Crystal record: Ni2AgCu3 (Pm)

The starting structure is that of Cu (I4/mmm), with 1/6 of the Cu replaced by Ag and 1/3 of the Cu replaced by Ni in one ordered arrangement.

Structure relaxed by PBEsol in the program GPAW. Relaxed separately: the machine-learned potential PET-OMat-S and LDA (VASP).

Computing times, on virtual CPUs of a shared server
Method | k-points | One run
PBEsol (GPAW) | 9×15×6 | 2.1 min on 8 CPUs
LDA (VASP) | 9×15×6 | not given
LAK (VASP) | 9×15×6 | not given
PET-OMat-S | n/a | under 1 s on 1 CPU
One run is the wall time to compute the 6-atom cell from scratch, at fixed geometry with those k-points, plus any analysis of its bands, orbitals and charges, which differs between methods.

The density of states is a broadened average over interpolated bands, and can be 20% or more from the value at the Fermi level itself. The properties listed below are for a state with no moment on Ni.

The crystal is monoclinic (Pm). Its primitive cell in JSON:
{"lattice_angstrom": [[4.4145, 0.0, 0.0054], [0.0, 2.592, 0.0], [-0.1197, 0.0, 6.2685]], "species": ["Ni", "Ni", "Cu", "Cu", "Cu", "Ag"], "fractional": [[0.9932, 0.0, 0.9878], [0.5084, 0.5, 0.9974], [0.8255, 0.5, 0.6707], [0.6681, 0.0, 0.3277], [0.3364, 0.0, 0.6836], [0.1684, 0.5, 0.3329]]}

Property | Method and value
Formation energy (eV/atom) | PBEsol gives 0.100, PET-OMat-S gives 0.100, LDA gives 0.094
Volume per atom (Å³) | PBEsol gives 11.95, PET-OMat-S gives 12.39, LDA gives 11.51
Bulk modulus (GPa) | PET-OMat-S gives 149
Density of states at E_F (states/eV per atom) | PBEsol gives 0.63, LDA gives 0.59

It has no band gap in PBEsol, and the states at the Fermi level are mainly Ni d. The force field EAM disagrees on the bulk modulus, giving 102 GPa.

At 0 K, PET-OMat-S finds no imaginary vibration in a supercell of 48 atoms. In PBEsol it is unstable against its elements.